Relaxed structures: Ag2Cr2SiS6

Films of Ag2Cr2SiS6 with (010) faces were cut to different thicknesses. Each has the bulk's composition, and bare surfaces. Indices refer to the conventional cell of the ordered crystal (C2/m). The in-plane lattice was held at the bulk's, and all atoms relaxed.

Ag2Cr2SiS6 (C2/m), spin-polarized, not the ground state, relaxed in PBEsol:
{"group": "C2/m", "cell": {"a": 5.928, "b": 10.237, "c": 7.13, "beta": 97.72}, "sites": [["Ag", "4g", 0, 0.1508, 0], ["Cr", "4h", 0, 0.3382, 0.5], ["S", "4i", 0.1511, 0.5, 0.3187], ["S", "8j", 0.1338, 0.1635, 0.3229], ["Si", "2c", 0, 0, 0.5]]}

The (010) surface of Ag2Cr2SiS6 (C2/m), 5.1 Å film, spin-polarized, not the ground state, relaxed in r2SCAN:
11
Lattice="7.1651 0.0929 0 -0.726 5.9545 0 0 0 16.3484" pbc="T T F"
S 4.579 2.141 6.494
S 1.86 3.906 6.494
Cr 3.583 0.046 6.696
Ag -0.363 2.977 6.734
S 2.089 1.026 8.174
Si 3.22 3.024 8.174
S 4.351 5.021 8.174
Ag -0.363 2.977 9.614
Cr 3.583 0.046 9.653
S 4.579 2.141 9.854
S 1.86 3.906 9.854

The (010) surface of Ag2Cr2SiS6 (C2/m), 5.1 Å film, spin-polarized, not the ground state, relaxed in PBEsol:
11
Lattice="7.1304 0.0014 0 -0.7975 5.874 0 0 0 16.3484" pbc="T T F"
S 4.533 2.06 6.51
S 1.8 3.816 6.51
Cr 3.565 0.001 6.732
Ag -0.399 2.937 6.755
S 2.06 0.938 8.174
Si 3.166 2.938 8.174
S 4.272 4.937 8.174
Cr 3.565 0.001 9.617
Ag -0.399 2.937 9.593
S 4.533 2.06 9.838
S 1.8 3.816 9.838

The (010) surface of Ag2Cr2SiS6 (C2/m), 10.2 Å film, spin-polarized, not the ground state, relaxed in r2SCAN:
22
Lattice="7.1651 0.0929 0 -0.726 5.9545 0 0 0 21.467" pbc="T T F"
S 4.608 2.133 6.44
S 1.831 3.915 6.44
Cr 3.583 0.046 6.688
Ag -0.363 2.977 6.788
Si 3.22 3.024 7.999
S 2.144 0.997 8.155
S 4.295 5.051 8.155
S 4.582 2.224 9.814
Ag -0.363 2.977 9.817
S 1.857 3.824 9.814
Cr 3.583 0.046 9.87
Cr 3.22 3.024 11.597
Ag 0 0 11.65
S 2.22 0.847 11.653
S 4.219 5.201 11.653
S 4.658 2.073 13.311
S 1.781 3.974 13.311
Si 3.583 0.046 13.468
Ag 0 0 14.679
Cr 3.22 3.024 14.779
S 2.194 0.937 15.027
S 4.245 5.11 15.027

The (010) surface of Ag2Cr2SiS6 (C2/m), 10.2 Å film, spin-polarized, not the ground state, relaxed in PBEsol:
22
Lattice="7.1304 0.0014 0 -0.7975 5.874 0 0 0 21.467" pbc="T T F"
S 4.56 2.067 6.486
S 1.773 3.809 6.486
Cr 3.565 0.001 6.739
Ag -0.399 2.937 6.846
Si 3.166 2.938 8.044
S 2.127 0.9 8.196
S 4.206 4.975 8.196
S 4.523 2.159 9.841
Ag -0.399 2.937 9.808
S 1.81 3.717 9.841
Cr 3.565 0.001 9.87
S 2.209 0.78 11.626
Cr 3.166 2.938 11.597
S 4.124 5.096 11.626
Ag 0 0 11.659
S 4.604 2.038 13.271
S 1.729 3.837 13.271
Si 3.565 0.001 13.423
Ag 0 0 14.621
Cr 3.166 2.938 14.728
S 2.172 0.872 14.981
S 4.161 5.004 14.981

The (010) surface of Ag2Cr2SiS6 (C2/m), 15.4 Å film, spin-polarized, not the ground state, relaxed in r2SCAN:
33
Lattice="7.1651 0.0929 0 -0.726 5.9545 0 0 0 26.5855" pbc="T T F"
S 4.604 2.135 6.405
S 1.835 3.912 6.405
Cr 3.583 0.046 6.648
Ag -0.363 2.977 6.742
Si 3.22 3.024 7.978
S 2.146 0.991 8.123
S 4.293 5.056 8.123
Cr 3.583 0.046 9.826
S 4.58 2.227 9.782
Ag -0.363 2.977 9.76
S 1.859 3.821 9.782
S 2.206 0.857 11.615
Cr 3.22 3.024 11.599
S 4.233 5.19 11.615
Ag 0 0 11.691
Si 3.583 0.046 13.293
S 4.634 2.079 13.293
S 1.805 3.969 13.293
Ag 0 0 14.895
S 2.206 0.857 14.971
Cr 3.22 3.024 14.986
S 4.233 5.19 14.971
Cr 3.583 0.046 16.76
S 4.58 2.227 16.803
Ag -0.363 2.977 16.826
S 1.859 3.821 16.803
S 2.146 0.991 18.462
S 4.293 5.056 18.462
Si 3.22 3.024 18.607
Ag -0.363 2.977 19.844
Cr 3.583 0.046 19.937
S 4.604 2.135 20.18
S 1.835 3.912 20.18

The (010) surface of Ag2Cr2SiS6 (C2/m), 15.4 Å film, spin-polarized, not the ground state, relaxed in PBEsol:
33
Lattice="7.1304 0.0014 0 -0.7975 5.874 0 0 0 26.5855" pbc="T T F"
S 4.556 2.07 6.483
S 1.777 3.806 6.483
Cr 3.565 0.001 6.733
Ag -0.399 2.937 6.833
Si 3.166 2.938 8.055
S 2.13 0.894 8.197
S 4.203 4.982 8.197
S 4.52 2.164 9.845
Ag -0.399 2.937 9.786
S 1.813 3.712 9.845
Cr 3.565 0.001 9.863
S 2.193 0.793 11.62
Cr 3.166 2.938 11.628
S 4.14 5.082 11.62
Ag 0 0 11.73
Si 3.565 0.001 13.293
S 4.582 2.041 13.293
S 1.751 3.835 13.293
Ag 0 0 14.856
S 2.193 0.793 14.965
Cr 3.166 2.938 14.957
S 4.14 5.082 14.965
Cr 3.565 0.001 16.723
S 4.52 2.164 16.74
S 1.813 3.712 16.74
Ag -0.399 2.937 16.799
S 2.13 0.894 18.388
S 4.203 4.982 18.388
Si 3.166 2.938 18.531
Ag -0.399 2.937 19.752
Cr 3.565 0.001 19.853
S 4.556 2.07 20.102
S 1.777 3.806 20.102
